Relaxed structures: In4Ni4BiSb3

In In4Ni4BiSb3, every Ni atom was replaced by Co, Cu, Pd or Au. Each began in the structure of In4Ni4BiSb3, and the atoms and the lattice relaxed within its symmetry.

In4Ni4BiSb3 (P-43m), relaxed in AM05 (VASP):
{"group": "P-43m", "cell": {"a": 6.227}, "sites": [["Bi", "1a", 0, 0, 0], ["In", "1b", 0.5, 0.5, 0.5], ["In", "3d", 0, 0, 0.5], ["Ni", "4e", 0.2564, 0.2564, 0.7436], ["Sb", "3c", 0, 0.5, 0.5]]}

In4Ni4BiSb3 (P-43m), relaxed in r2SCAN-L (VASP):
{"group": "P-43m", "cell": {"a": 6.301}, "sites": [["Bi", "1a", 0, 0, 0], ["In", "1b", 0.5, 0.5, 0.5], ["In", "3d", 0, 0, 0.5], ["Ni", "4e", 0.2568, 0.2568, 0.7432], ["Sb", "3c", 0, 0.5, 0.5]]}

In4Ni4BiSb3 (P-43m), relaxed in HSE03 (our DFT code):
{"group": "P-43m", "cell": {"a": 6.256}, "sites": [["Bi", "1a", 0, 0, 0], ["In", "1b", 0.5, 0.5, 0.5], ["In", "3d", 0, 0, 0.5], ["Ni", "4e", 0.2563, 0.2563, 0.7437], ["Sb", "3c", 0, 0.5, 0.5]]}

In4Ni4BiSb3 (P-43m), relaxed in LDA (SIESTA):
{"group": "P-43m", "cell": {"a": 6.189}, "sites": [["Bi", "1a", 0, 0, 0], ["In", "1b", 0.5, 0.5, 0.5], ["In", "3d", 0, 0, 0.5], ["Ni", "4e", 0.2566, 0.2566, 0.7434], ["Sb", "3c", 0, 0.5, 0.5]]}

In4Co4BiSb3 (P-43m), relaxed in PBEsol (our DFT code):
{"group": "P-43m", "cell": {"a": 6.158}, "sites": [["Bi", "1a", 0, 0, 0], ["Co", "4e", 0.2566, 0.2566, 0.7434], ["In", "1b", 0.5, 0.5, 0.5], ["In", "3d", 0, 0, 0.5], ["Sb", "3c", 0, 0.5, 0.5]]}

In4Co4BiSb3 (P-43m), relaxed in AM05 (VASP):
{"group": "P-43m", "cell": {"a": 6.153}, "sites": [["Bi", "1a", 0, 0, 0], ["Co", "4e", 0.2567, 0.2567, 0.7433], ["In", "1b", 0.5, 0.5, 0.5], ["In", "3d", 0, 0, 0.5], ["Sb", "3c", 0, 0.5, 0.5]]}

In4Co4BiSb3 (P-43m), relaxed in r2SCAN-L (VASP):
{"group": "P-43m", "cell": {"a": 6.227}, "sites": [["Bi", "1a", 0, 0, 0], ["Co", "4e", 0.2569, 0.2569, 0.7431], ["In", "1b", 0.5, 0.5, 0.5], ["In", "3d", 0, 0, 0.5], ["Sb", "3c", 0, 0.5, 0.5]]}

In4Co4BiSb3 (P-43m), relaxed in HSE06 (our DFT code):
{"group": "P-43m", "cell": {"a": 6.153}, "sites": [["Bi", "1a", 0, 0, 0], ["Co", "4e", 0.2559, 0.2559, 0.7441], ["In", "1b", 0.5, 0.5, 0.5], ["In", "3d", 0, 0, 0.5], ["Sb", "3c", 0, 0.5, 0.5]]}

In4Cu4BiSb3 (P-43m), relaxed in AM05 (VASP):
{"group": "P-43m", "cell": {"a": 6.419}, "sites": [["Bi", "1a", 0, 0, 0], ["Cu", "4e", 0.256, 0.256, 0.744], ["In", "1b", 0.5, 0.5, 0.5], ["In", "3d", 0, 0, 0.5], ["Sb", "3c", 0, 0.5, 0.5]]}

In4Cu4BiSb3 (P-43m), relaxed in r2SCAN-L (VASP):
{"group": "P-43m", "cell": {"a": 6.511}, "sites": [["Bi", "1a", 0, 0, 0], ["Cu", "4e", 0.2567, 0.2567, 0.7433], ["In", "1b", 0.5, 0.5, 0.5], ["In", "3d", 0, 0, 0.5], ["Sb", "3c", 0, 0.5, 0.5]]}

In4Cu4BiSb3 (P-43m), relaxed in HSE06 (our DFT code):
{"group": "P-43m", "cell": {"a": 6.492}, "sites": [["Bi", "1a", 0, 0, 0], ["Cu", "4e", 0.2559, 0.2559, 0.7441], ["In", "1b", 0.5, 0.5, 0.5], ["In", "3d", 0, 0, 0.5], ["Sb", "3c", 0, 0.5, 0.5]]}

In4Pd4BiSb3 (P-43m), relaxed in PBEsol (our DFT code):
{"group": "P-43m", "cell": {"a": 6.473}, "sites": [["Bi", "1a", 0, 0, 0], ["In", "1b", 0.5, 0.5, 0.5], ["In", "3d", 0, 0, 0.5], ["Pd", "4e", 0.2556, 0.2556, 0.7444], ["Sb", "3c", 0, 0.5, 0.5]]}

In4Pd4BiSb3 (P-43m), relaxed in AM05 (VASP):
{"group": "P-43m", "cell": {"a": 6.471}, "sites": [["Bi", "1a", 0, 0, 0], ["In", "1b", 0.5, 0.5, 0.5], ["In", "3d", 0, 0, 0.5], ["Pd", "4e", 0.2558, 0.2558, 0.7442], ["Sb", "3c", 0, 0.5, 0.5]]}

In4Pd4BiSb3 (P-43m), relaxed in r2SCAN-L (VASP):
{"group": "P-43m", "cell": {"a": 6.562}, "sites": [["Bi", "1a", 0, 0, 0], ["In", "1b", 0.5, 0.5, 0.5], ["In", "3d", 0, 0, 0.5], ["Pd", "4e", 0.2558, 0.2558, 0.7442], ["Sb", "3c", 0, 0.5, 0.5]]}

In4Pd4BiSb3 (P-43m), relaxed in HSE06 (our DFT code):
{"group": "P-43m", "cell": {"a": 6.504}, "sites": [["Bi", "1a", 0, 0, 0], ["In", "1b", 0.5, 0.5, 0.5], ["In", "3d", 0, 0, 0.5], ["Pd", "4e", 0.2559, 0.2559, 0.7441], ["Sb", "3c", 0, 0.5, 0.5]]}

In4Au4BiSb3 (P-43m), relaxed in PBEsol (our DFT code):
{"group": "P-43m", "cell": {"a": 6.69}, "sites": [["Au", "4e", 0.2547, 0.2547, 0.7453], ["Bi", "1a", 0, 0, 0], ["In", "1b", 0.5, 0.5, 0.5], ["In", "3d", 0, 0, 0.5], ["Sb", "3c", 0, 0.5, 0.5]]}

In4Au4BiSb3 (P-43m), relaxed in AM05 (VASP):
{"group": "P-43m", "cell": {"a": 6.688}, "sites": [["Au", "4e", 0.255, 0.255, 0.745], ["Bi", "1a", 0, 0, 0], ["In", "1b", 0.5, 0.5, 0.5], ["In", "3d", 0, 0, 0.5], ["Sb", "3c", 0, 0.5, 0.5]]}

In4Au4BiSb3 (P-43m), relaxed in r2SCAN-L (VASP):
{"group": "P-43m", "cell": {"a": 6.798}, "sites": [["Au", "4e", 0.255, 0.255, 0.745], ["Bi", "1a", 0, 0, 0], ["In", "1b", 0.5, 0.5, 0.5], ["In", "3d", 0, 0, 0.5], ["Sb", "3c", 0, 0.5, 0.5]]}

In4Au4BiSb3 (P-43m), relaxed in HSE03 (our DFT code):
{"group": "P-43m", "cell": {"a": 6.751}, "sites": [["Au", "4e", 0.2549, 0.2549, 0.7451], ["Bi", "1a", 0, 0, 0], ["In", "1b", 0.5, 0.5, 0.5], ["In", "3d", 0, 0, 0.5], ["Sb", "3c", 0, 0.5, 0.5]]}

In4Au4BiSb3 (P-43m), relaxed in HSE06 (our DFT code):
{"group": "P-43m", "cell": {"a": 6.741}, "sites": [["Au", "4e", 0.2548, 0.2548, 0.7452], ["Bi", "1a", 0, 0, 0], ["In", "1b", 0.5, 0.5, 0.5], ["In", "3d", 0, 0, 0.5], ["Sb", "3c", 0, 0.5, 0.5]]}

In4Au4BiSb3 (P-43m), relaxed in LDA (SIESTA):
{"group": "P-43m", "cell": {"a": 6.664}, "sites": [["Au", "4e", 0.2543, 0.2543, 0.7457], ["Bi", "1a", 0, 0, 0], ["In", "1b", 0.5, 0.5, 0.5], ["In", "3d", 0, 0, 0.5], ["Sb", "3c", 0, 0.5, 0.5]]}

In4Au4BiSb3 (P-43m), held on the lattice of In4Ni4BiSb3, relaxed in r2SCAN (our DFT code):
{"group": "P-43m", "cell": {"a": 6.262}, "sites": [["Au", "4e", 0.2542, 0.2542, 0.7458], ["Bi", "1a", 0, 0, 0], ["In", "1b", 0.5, 0.5, 0.5], ["In", "3d", 0, 0, 0.5], ["Sb", "3c", 0, 0.5, 0.5]]}

In4Au4BiSb3 (P-43m), held on the lattice of In4Ni4BiSb3, relaxed in PBEsol (our DFT code):
{"group": "P-43m", "cell": {"a": 6.229}, "sites": [["Au", "4e", 0.2541, 0.2541, 0.7459], ["Bi", "1a", 0, 0, 0], ["In", "1b", 0.5, 0.5, 0.5], ["In", "3d", 0, 0, 0.5], ["Sb", "3c", 0, 0.5, 0.5]]}

In4Au4BiSb3 (P-43m), held on the lattice of In4Ni4BiSb3, relaxed in AM05 (VASP):
{"group": "P-43m", "cell": {"a": 6.227}, "sites": [["Au", "4e", 0.2543, 0.2543, 0.7457], ["Bi", "1a", 0, 0, 0], ["In", "1b", 0.5, 0.5, 0.5], ["In", "3d", 0, 0, 0.5], ["Sb", "3c", 0, 0.5, 0.5]]}

In4Au4BiSb3 (P-43m), held on the lattice of In4Ni4BiSb3, relaxed in r2SCAN-L (VASP):
{"group": "P-43m", "cell": {"a": 6.301}, "sites": [["Au", "4e", 0.2541, 0.2541, 0.7459], ["Bi", "1a", 0, 0, 0], ["In", "1b", 0.5, 0.5, 0.5], ["In", "3d", 0, 0, 0.5], ["Sb", "3c", 0, 0.5, 0.5]]}

In4Au4BiSb3 (P-43m), held on the lattice of In4Ni4BiSb3, relaxed in HSE06 (our DFT code):
{"group": "P-43m", "cell": {"a": 6.243}, "sites": [["Au", "4e", 0.2542, 0.2542, 0.7458], ["Bi", "1a", 0, 0, 0], ["In", "1b", 0.5, 0.5, 0.5], ["In", "3d", 0, 0, 0.5], ["Sb", "3c", 0, 0.5, 0.5]]}
